Trigonal Mo4Mn2Ru7 from first principles

The starting structure is that of Mo6Co7 (R-3m), with the Mo on one of its sites replaced by Mn, and Co replaced by Ru.

VASP relaxed the atoms and the lattice in PBE, with PBE PAW potentials (Mn_pv, Mo_pv, Ru_pv), a 520 eV cutoff, Gaussian smearing of 0.1 eV and 6×6×6 k-points along the computed cell's own vectors. The spins are collinear and spin–orbit coupling is left out, so no moment has an orbital part. An atom's moment is the part within a sphere round it, so the atoms' moments needn't add up to the cell's. In a test, such moments on V to Ni lay typically 0.2 to 0.4 μB from measured ordered moments. In a test, a search of spin orders like the one below ended with antiparallel spins for three in four known antiferromagnets, and with parallel ones for seven in eight ferromagnets.

Computing times, on virtual CPUs of a shared server
Method | k-points | Work | Runs | Total CPU time
PBE (VASP) | 6×6×6 | 1 cell of 13 atoms, relaxed | 10 | 11 h
A total includes any relaxation, mostly from another method's geometry, and further runs for band edges, spin states, other properties or references, whose cells and meshes can differ.

A machine-learned potential finds that the relaxed structure, once disturbed, distorts and gains about 12 meV per atom or more. The PBE formation energy is against the pure elements, each relaxed by the same method, and has no fitted corrections. In a test on known compounds, such values lay typically 0.05 eV per atom from measured enthalpies, and over 0.18 in one case of ten.

The crystal is trigonal (R-3m). Its 13-atom cell in extended XYZ format, in Å:
13
Lattice="5.0835 0 0 -2.5418 -4.4025 0 0 2.935 -8.7713" pbc="T T T"
Mn 0 -2.935 -0.418
Mn 2.542 1.467 -8.353
Mo 0 0 -4.283
Mo 2.542 1.467 -5.616
Mo 0 -2.935 -3.155
Mo 2.542 -1.467 -4.488
Ru 1.299 -0.75 -2.075
Ru 0 1.435 -6.696
Ru 0 0 0
Ru 2.542 -2.902 -2.075
Ru 1.243 -0.717 -6.696
Ru -1.243 -0.717 -6.696
Ru 3.785 -0.75 -2.075

Spin moments in μB, in the same order of atoms:
PBE: 3.61 −3.61 −0.11 0.07 −0.08 0.11 −0.01 0.01 0.00 −0.01 0.01 0.01 −0.01

Net spin moment of the 13-atom cell: PBE gives 0.00 μB
Formation energy: PBE gives 0.183 eV/atom
Volume: PBE gives 15.10 Å³ per atom

In PBE the state given has antiparallel spins that cancel, and no gap or one of under 0.1 eV. Its spins started with sizes of 4 μB on Mn. The crystal was first relaxed from a start with parallel spins, and two other patterns of signs were then tried at that geometry. The lower lay 69 meV per atom of Mn below the first state, so it was relaxed in its turn and is the one given. The first had parallel spins, with a net moment of 7.51 μB for this cell. An order that wasn't tried may lie lower. The relaxation kept the symmetry of the atoms and their starting spins. Any distortions of under 0.02 Å were then averaged out.

As the formation energy is positive, the crystal is unstable against its elements in this method.